Relaxed structures: HfZr2N2O3

One point defect at a time was put into HfZr2N2O3: N vacancy (site 3 of 4); Zr-on-Hf antisite (next to 3 N and 3 O). The perfect cell has 32 atoms. Its lattice was held, and the atoms relaxed.

HfZr2N2O3 (Cm), relaxed in r2SCAN (VASP):
{"group": "Cm", "cell": {"a": 10.599, "b": 4.037, "c": 10.593, "beta": 90.18}, "sites": [["Hf", "2a", 0.31, 0.5, 0.7493], ["Hf", "2a", 0.3555, 0.5, 0.4437], ["N", "2a", 0.2007, 0.5, 0.5798], ["N", "2a", 0.2011, 0.5, 0.9186], ["N", "2a", 0.2984, 0, 0.0794], ["N", "2a", 0.2995, 0, 0.4228], ["O", "2a", 0.0406, 0, 0.3842], ["O", "2a", 0.0436, 0, 0.1146], ["O", "2a", 0.253, 0, 0.7495], ["O", "2a", 0.2543, 0.5, 0.2527], ["O", "2a", 0.4543, 0.5, 0.6152], ["O", "2a", 0.4556, 0.5, 0.8821], ["Zr", "2a", 0.143, 0, 0.5584], ["Zr", "2a", 0.1434, 0, 0.9407], ["Zr", "2a", 0.1906, 0, 0.2513], ["Zr", "2a", 0.3564, 0.5, 0.0575]]}

HfZr2N2O3 (Cm), relaxed in PBEsol (VASP):
{"group": "Cm", "cell": {"a": 10.556, "b": 4.024, "c": 10.536, "beta": 90.15}, "sites": [["Hf", "2a", 0.3091, 0.5, 0.7494], ["Hf", "2a", 0.3555, 0.5, 0.4437], ["N", "2a", 0.2005, 0.5, 0.5792], ["N", "2a", 0.2008, 0.5, 0.9195], ["N", "2a", 0.2986, 0, 0.079], ["N", "2a", 0.2996, 0, 0.4229], ["O", "2a", 0.0411, 0, 0.3837], ["O", "2a", 0.0436, 0, 0.1152], ["O", "2a", 0.2513, 0, 0.7496], ["O", "2a", 0.2553, 0.5, 0.2524], ["O", "2a", 0.4546, 0.5, 0.6156], ["O", "2a", 0.4557, 0.5, 0.8821], ["Zr", "2a", 0.1432, 0, 0.558], ["Zr", "2a", 0.1435, 0, 0.9413], ["Zr", "2a", 0.1914, 0, 0.2511], ["Zr", "2a", 0.3562, 0.5, 0.0572]]}

A neutral N vacancy (site 3 of 4) in HfZr2N2O3 (Cm), 32-atom cell, relaxed in r2SCAN (VASP):
31
Lattice="-5.2992 2.0185 0.0083 5.2992 6.0555 -0.0083 0.0167 4.037 -10.5929" pbc="T T T"
Zr -1.532 8.085 -9.984
Zr 3.845 10.082 -9.95
N -2.108 6.03 -9.781
N 3.129 8.105 -9.797
O -4.781 6.049 -9.382
O 0.453 8.112 -9.384
Zr 2.027 8.086 -7.955
O -2.571 4.034 -7.894
Zr -3.232 6.05 -7.943
O -2.594 8.085 -7.907
O 0.45 4.039 -6.526
O 0.444 8.074 -6.519
N -2.105 6.058 -6.106
N 3.181 8.078 -6.116
Hf -1.516 4.038 -5.884
Hf -1.523 8.081 -5.903
Zr 1.519 4.045 -4.69
Zr 1.535 8.071 -4.689
N 2.145 6.055 -4.45
N -3.168 4.041 -4.431
O -0.484 4.031 -4.064
O -0.472 8.096 -4.072
Hf 3.334 6.048 -2.674
O -2.593 1.989 -2.602
Hf -2.031 4.046 -2.642
O 2.663 4.071 -2.608
O -0.492 4.095 -1.252
O -0.476 7.948 -1.244
N -3.256 4.033 -0.872
Zr 1.499 3.999 -0.654
Zr -3.749 2.029 -0.647

A neutral N vacancy (site 3 of 4) in HfZr2N2O3 (Cm), 32-atom cell, relaxed in PBEsol (VASP):
31
Lattice="-5.278 2.0121 0.007 5.278 6.0364 -0.007 0.014 4.0243 -10.5357" pbc="T T T"
Zr -1.534 8.059 -9.935
Zr 3.827 10.048 -9.889
N -2.105 6.006 -9.741
N 3.117 8.081 -9.75
O -4.766 6.03 -9.327
O 0.448 8.083 -9.328
O -2.549 4.02 -7.857
Zr -3.211 6.03 -7.903
O -2.575 8.057 -7.869
Zr 2.028 8.059 -7.914
O 0.453 4.025 -6.495
O 0.448 8.05 -6.488
N -2.098 6.038 -6.072
N 3.17 8.052 -6.082
Hf -1.511 4.025 -5.85
Hf -1.517 8.053 -5.874
Zr 1.514 4.032 -4.667
Zr 1.533 8.045 -4.667
N -3.159 4.029 -4.412
N 2.136 6.036 -4.43
O -0.481 4.027 -4.036
O -0.466 8.059 -4.048
Hf 3.313 6.028 -2.662
O -2.595 1.981 -2.585
Hf -2.036 4.035 -2.625
O 2.635 4.062 -2.588
O -0.492 4.088 -1.245
O -0.474 7.927 -1.236
N -3.255 4.022 -0.858
Zr -3.741 2.028 -0.641
Zr 1.489 3.988 -0.641

A neutral Zr-on-Hf antisite (next to 3 N and 3 O) in HfZr2N2O3 (Cm), 32-atom cell, relaxed in r2SCAN (VASP):
32
Lattice="-5.2992 2.0185 0.0083 5.2992 6.0555 -0.0083 0.0167 4.037 -10.5929" pbc="T T T"
Zr -1.51 8.074 -9.985
Zr 3.792 10.092 -9.989
N -2.123 6.055 -9.752
N 3.178 8.074 -9.762
O -4.824 6.058 -9.371
O 0.474 8.072 -9.378
O -2.59 4.038 -7.918
Zr -3.275 6.055 -7.933
O -2.611 8.073 -7.935
Zr 2.035 8.074 -7.94
O 0.435 4.041 -6.525
O 0.469 8.07 -6.516
N -2.13 6.048 -6.116
N 3.186 8.081 -6.124
Hf -1.525 4.038 -5.893
Zr -1.514 8.073 -5.895
Zr 1.519 4.035 -4.679
Zr 1.53 8.076 -4.672
N -3.165 4.039 -4.444
N 2.133 6.054 -4.444
O -0.481 4.035 -4.077
O -0.459 8.077 -4.047
Hf -2.009 4.039 -2.65
Hf 3.294 6.053 -2.655
O -2.606 2.019 -2.646
O -2.617 6.055 -2.647
O -0.469 4.05 -1.249
O 4.83 6.042 -1.249
N -3.17 4.037 -0.859
N 2.132 6.055 -0.865
Zr -3.779 2.017 -0.625
Zr 1.519 4.038 -0.632

A neutral Zr-on-Hf antisite (next to 3 N and 3 O) in HfZr2N2O3 (Cm), 32-atom cell, relaxed in PBEsol (VASP):
32
Lattice="-5.278 2.0121 0.007 5.278 6.0364 -0.007 0.014 4.0243 -10.5357" pbc="T T T"
Zr -1.507 8.048 -9.933
Zr 3.772 10.061 -9.936
N -2.115 6.036 -9.704
N 3.166 8.049 -9.713
O -4.807 6.033 -9.316
O 0.471 8.051 -9.321
O -2.571 4.025 -7.877
Zr -3.256 6.036 -7.892
O -2.593 8.048 -7.894
Zr 2.034 8.049 -7.898
O 0.437 4.029 -6.494
O 0.467 8.045 -6.487
N -2.122 6.031 -6.082
N 3.173 8.054 -6.088
Hf -1.521 4.026 -5.861
Zr -1.51 8.047 -5.862
Zr 1.514 4.024 -4.658
Zr 1.524 8.049 -4.653
N -3.156 4.026 -4.427
N 2.123 6.035 -4.427
O -0.477 4.029 -4.051
O -0.457 8.043 -4.024
O -2.614 2.012 -2.632
Hf -2.011 4.026 -2.636
O -2.622 6.036 -2.633
Hf 3.271 6.035 -2.64
O -0.466 4.025 -1.243
O 4.812 6.037 -1.242
N 2.12 6.036 -0.851
N -3.159 4.024 -0.846
Zr -3.763 2.011 -0.616
Zr 1.514 4.025 -0.621
